Relaxed structures: Ba2PdSn6

Films of Ba2PdSn6 with (10-10) faces were cut to different thicknesses. Each has the bulk's composition, and bare surfaces. Indices refer to the conventional cell of the ordered crystal (P-3m1). The in-plane lattice was held at the bulk's, and all atoms relaxed.

Ba2PdSn6 (P-3m1), relaxed in PBEsol:
{"group": "P-3m1", "cell": {"a": 6.861, "c": 6.079}, "sites": [["Ba", "2d", "1/3", "2/3", 0.8309], ["Pd", "1a", 0, 0, 0], ["Sn", "6i", 0.1672, 0.3344, 0.3134]]}

Ba2PdSn6 (P-3m1), relaxed in r2SCAN+SOC:
{"group": "P-3m1", "cell": {"a": 7.056, "c": 6.104}, "sites": [["Ba", "2d", "1/3", "2/3", 0.8297], ["Pd", "1a", 0, 0, 0], ["Sn", "6i", 0.1617, 0.3234, 0.3148]]}

The (10-10) surface of Ba2PdSn6 (P-3m1), 5.9 Å film, relaxed in r2SCAN:
9
Lattice="7.0517 0 0 0 6.1143 0 0 0 16.9737" pbc="T T F"
Sn 3.526 4.224 6.46
Ba 0 5.026 6.639
Sn 1.907 1.966 7.456
Sn 5.144 1.966 7.456
Pd 3.526 0 8.487
Sn 1.907 4.149 9.518
Sn 5.144 4.149 9.518
Ba 0 1.088 10.335
Sn 3.526 1.89 10.514

The (10-10) surface of Ba2PdSn6 (P-3m1), 5.9 Å film, relaxed in PBEsol:
9
Lattice="6.8607 0 0 0 6.0792 0 0 0 16.9737" pbc="T T F"
Sn 3.43 4.204 6.474
Ba 0 5.007 6.626
Sn 1.801 1.944 7.471
Sn 5.06 1.944 7.471
Pd 3.43 0 8.487
Sn 1.801 4.135 9.503
Sn 5.06 4.135 9.503
Ba 0 1.072 10.348
Sn 3.43 1.876 10.499

The (10-10) surface of Ba2PdSn6 (P-3m1), 5.9 Å film, relaxed in r2SCAN+SOC:
9
Lattice="7.0562 0 0 0 6.104 0 0 0 16.9737" pbc="T T F"
Sn 3.528 4.22 6.455
Ba 0 5.014 6.641
Sn 1.911 1.963 7.455
Sn 5.145 1.963 7.455
Pd 3.528 0 8.487
Sn 1.911 4.141 9.519
Sn 5.145 4.141 9.519
Ba 0 1.09 10.332
Sn 3.528 1.884 10.519

The (10-10) surface of Ba2PdSn6 (P-3m1), 11.9 Å film, relaxed in r2SCAN:
18
Lattice="7.0517 0 0 0 6.1143 0 0 0 22.9153" pbc="T T F"
Sn 3.526 4.304 6.532
Ba 0 5.054 6.565
Sn 1.978 1.91 7.399
Sn 5.073 1.91 7.399
Pd 3.526 6.088 8.689
Sn 1.788 4.14 9.449
Sn 5.263 4.14 9.449
Ba 0 1.047 10.41
Sn 3.526 1.943 10.54
Sn 0 4.171 12.375
Ba 3.526 5.067 12.505
Sn 1.738 1.975 13.466
Sn 5.314 1.975 13.466
Pd 0 0.026 14.226
Sn 1.548 4.205 15.517
Sn 5.504 4.205 15.517
Ba 3.526 1.06 16.35
Sn 0 1.81 16.383

The (10-10) surface of Ba2PdSn6 (P-3m1), 11.9 Å film, relaxed in PBEsol:
18
Lattice="6.8607 0 0 0 6.0792 0 0 0 22.9153" pbc="T T F"
Sn 3.43 4.272 6.597
Ba 0 5.036 6.617
Sn 1.864 1.891 7.459
Sn 4.997 1.891 7.459
Pd 3.43 6.056 8.721
Sn 1.695 4.123 9.49
Sn 5.165 4.123 9.49
Ba 0 1.043 10.448
Sn 3.43 1.923 10.577
Sn 0 4.156 12.338
Ba 3.43 5.036 12.468
Sn 1.735 1.956 13.425
Sn 5.126 1.956 13.425
Pd 0 0.023 14.194
Sn 1.567 4.188 15.456
Sn 5.294 4.188 15.456
Ba 3.43 1.043 16.299
Sn 0 1.807 16.318

The (10-10) surface of Ba2PdSn6 (P-3m1), 11.9 Å film, relaxed in r2SCAN+SOC:
18
Lattice="7.0562 0 0 0 6.104 0 0 0 22.9153" pbc="T T F"
Sn 3.528 4.299 6.527
Ba 0 5.041 6.564
Sn 1.98 1.907 7.396
Sn 5.076 1.907 7.396
Pd 3.528 6.079 8.686
Sn 1.791 4.133 9.448
Sn 5.266 4.133 9.448
Ba 0 1.048 10.409
Sn 3.528 1.94 10.54
Sn 0 4.164 12.375
Ba 3.528 5.056 12.506
Sn 1.738 1.971 13.467
Sn 5.319 1.971 13.467
Pd 0 0.025 14.229
Sn 1.548 4.197 15.519
Sn 5.508 4.197 15.519
Ba 3.528 1.063 16.351
Sn 0 1.805 16.388

The (10-10) surface of Ba2PdSn6 (P-3m1), 17.8 Å film, relaxed in r2SCAN:
27
Lattice="7.0517 0 0 0 6.1143 0 0 0 28.8568" pbc="T T F"
Sn 3.526 4.286 6.422
Ba 0 5.053 6.462
Sn 1.96 1.915 7.305
Sn 5.092 1.915 7.305
Pd 3.526 6.09 8.554
Sn 1.784 4.146 9.343
Sn 5.268 4.146 9.343
Ba 0 1.047 10.328
Sn 3.526 1.952 10.401
Sn 0 4.203 12.427
Ba 3.526 5.079 12.401
Sn 1.695 1.932 13.432
Sn 5.357 1.932 13.432
Pd 0 0 14.428
Sn 1.695 4.182 15.425
Sn 5.357 4.182 15.425
Sn 0 1.912 16.43
Ba 3.526 1.035 16.456
Sn 3.526 4.162 18.456
Ba 0 5.067 18.529
Sn 1.784 1.969 19.514
Sn 5.268 1.969 19.514
Pd 3.526 0.025 20.303
Sn 1.96 4.199 21.552
Sn 5.092 4.199 21.552
Ba 0 1.062 22.394
Sn 3.526 1.828 22.435

The (10-10) surface of Ba2PdSn6 (P-3m1), 17.8 Å film, relaxed in PBEsol:
27
Lattice="6.8607 0 0 0 6.0792 0 0 0 28.8568" pbc="T T F"
Sn 3.43 4.268 6.609
Ba 0 5.031 6.593
Sn 1.86 1.884 7.457
Sn 5 1.884 7.457
Pd 3.43 6.055 8.721
Sn 1.679 4.126 9.483
Sn 5.181 4.126 9.483
Ba 0 1.031 10.432
Sn 3.43 1.937 10.555
Sn 0 4.181 12.423
Ba 3.43 5.043 12.444
Sn 1.707 1.911 13.433
Sn 5.154 1.911 13.433
Pd 0 0 14.428
Sn 1.707 4.168 15.424
Sn 5.154 4.168 15.424
Ba 3.43 1.037 16.413
Sn 0 1.899 16.433
Sn 3.43 4.142 18.302
Ba 0 5.048 18.425
Sn 1.679 1.954 19.374
Sn 5.181 1.954 19.374
Pd 3.43 0.024 20.135
Sn 1.86 4.195 21.399
Sn 5 4.195 21.399
Sn 3.43 1.811 22.248
Ba 0 1.048 22.263

The (10-10) surface of Ba2PdSn6 (P-3m1), 17.8 Å film, relaxed in r2SCAN+SOC:
27
Lattice="7.0562 0 0 0 6.104 0 0 0 28.8568" pbc="T T F"
Sn 3.528 4.275 6.411
Ba 0 5.035 6.46
Sn 1.961 1.908 7.299
Sn 5.096 1.908 7.299
Pd 3.528 6.076 8.544
Sn 1.788 4.135 9.338
Sn 5.268 4.135 9.338
Ba 0 1.047 10.326
Sn 3.528 1.943 10.397
Sn 0 4.195 12.426
Ba 3.528 5.066 12.4
Sn 1.697 1.928 13.432
Sn 5.359 1.928 13.432
Pd 0 0 14.428
Sn 1.697 4.176 15.425
Sn 5.359 4.176 15.425
Sn 0 1.909 16.43
Ba 3.528 1.038 16.457
Sn 3.528 4.161 18.46
Ba 0 5.057 18.531
Sn 1.788 1.969 19.519
Sn 5.268 1.969 19.519
Pd 3.528 0.028 20.313
Sn 1.961 4.196 21.558
Sn 5.096 4.196 21.558
Ba 0 1.069 22.396
Sn 3.528 1.829 22.446
